Relaxed structures: YLuO3

A uniaxial stress strained YLuO3 along [0001]. Positive strain is tensile. Indices refer to the conventional cell of the ordered crystal (P63/mmc). The atoms and the rest of the lattice relaxed, so that the only stress is the imposed one.

YLuO3 (P63/mmc), -1.2% uniaxial strain along [0001], relaxed in PBEsol (VASP):
{"group": "P6_3/mmc", "cell": {"a": 3.647, "c": 12.46}, "sites": [["Lu", "2c", "1/3", "2/3", 0.25], ["O", "2b", 0, 0, 0.25], ["O", "4f", "1/3", "2/3", 0.0767], ["Y", "2a", 0, 0, 0]]}

YLuO3 (P63/mmc), -2.4% uniaxial strain along [0001], relaxed in PBEsol (VASP):
{"group": "P6_3/mmc", "cell": {"a": 3.657, "c": 12.309}, "sites": [["Lu", "2c", "1/3", "2/3", 0.25], ["O", "2b", 0, 0, 0.25], ["O", "4f", "1/3", "2/3", 0.0758], ["Y", "2a", 0, 0, 0]]}

YLuO3 (P63/mmc), -3.6% uniaxial strain along [0001], relaxed in PBEsol (VASP):
{"group": "P6_3/mmc", "cell": {"a": 3.669, "c": 12.158}, "sites": [["Lu", "2c", "1/3", "2/3", 0.25], ["O", "2b", 0, 0, 0.25], ["O", "4f", "1/3", "2/3", 0.0748], ["Y", "2a", 0, 0, 0]]}

YLuO3 (P63/mmc), -3.6% uniaxial strain along [0001], other dimensions held, relaxed in PBEsol (VASP):
{"group": "P6_3/mmc", "cell": {"a": 3.637, "c": 12.158}, "sites": [["Lu", "2c", "1/3", "2/3", 0.25], ["O", "2b", 0, 0, 0.25], ["O", "4f", "1/3", "2/3", 0.0752], ["Y", "2a", 0, 0, 0]]}
